Y3InAlN5 (Cm)

Y3InAlN5 was built from Sc3InAlN5 (Cm; itself made from ScN by substitution) by replacing Sc by Y.

The geometry is from r2SCAN (VASP, 520 eV cutoff) under symmetry constraints. Single-point runs followed with mBJ (VASP) and PBEsol (ABINIT). Values from PBE (VASP) follow a separate relaxation.

Computing times, on virtual CPUs of a shared server
Method | k-points | One run
r2SCAN (VASP) | 9×9×9 | not given
r2SCAN (GPAW) | 9×9×9 | 30 min on 8 CPUs
PBE (VASP) | 9×9×9 | not given
PBEsol (ABINIT) | 9×9×9 | not given
mBJ (VASP) | 9×9×9 | not given
One run is the wall time to compute the 10-atom cell from scratch, at fixed geometry with those k-points, plus any analysis of its bands, orbitals and charges, which differs between methods.

Monoclinic, Cm (No. 8), with a = 11.843 Å, b = 3.503 Å, c = 8.396 Å, β = 127.0°
N 2a (0.1687, 0, 0.300), 2a (0.8115, 0, 0.719), 2a (0.3601, 0, 0.137), 2a (0.9817, 0, 0.488), 2a (0.6223, 0, 0.922)
Al 2a (0.8179, 0, 0.186)
Y 2a (0.5893, 0, 0.382), 2a (0.2170, 0, 0.807), 2a (0.3956, 0, 0.575)
In 2a (0.0359, 0, 0.986)

Y has 6 N at 2.21 to 2.64 Å; Al has 4 N at 1.93 to 2.06 Å; In has 4 N at 2.10 to 2.25 Å.

Property | r2SCAN | mBJ | PBE | PBEsol
Band gap (eV) | 2.30 | 2.72 | 1.85 | 1.85
Formation energy (eV/atom) | −1.370 | n/a | −1.106 | n/a
Volume per atom (Å³) | 13.90 | n/a | 14.07 | n/a
Harmonic-mean electron mass (m_e) | 0.686 | 0.798 | 0.305 | n/a
Harmonic-mean hole mass (m_e) | 1.04 | 1.06 | 1.01 | n/a

In r2SCAN the gap is indirect; the valence edge is mainly N p; the conduction edge is mainly Y d. The machine-learned potential PET-OMAD-S+D3(BJ) has no result, as it relaxes the crystal to another structure.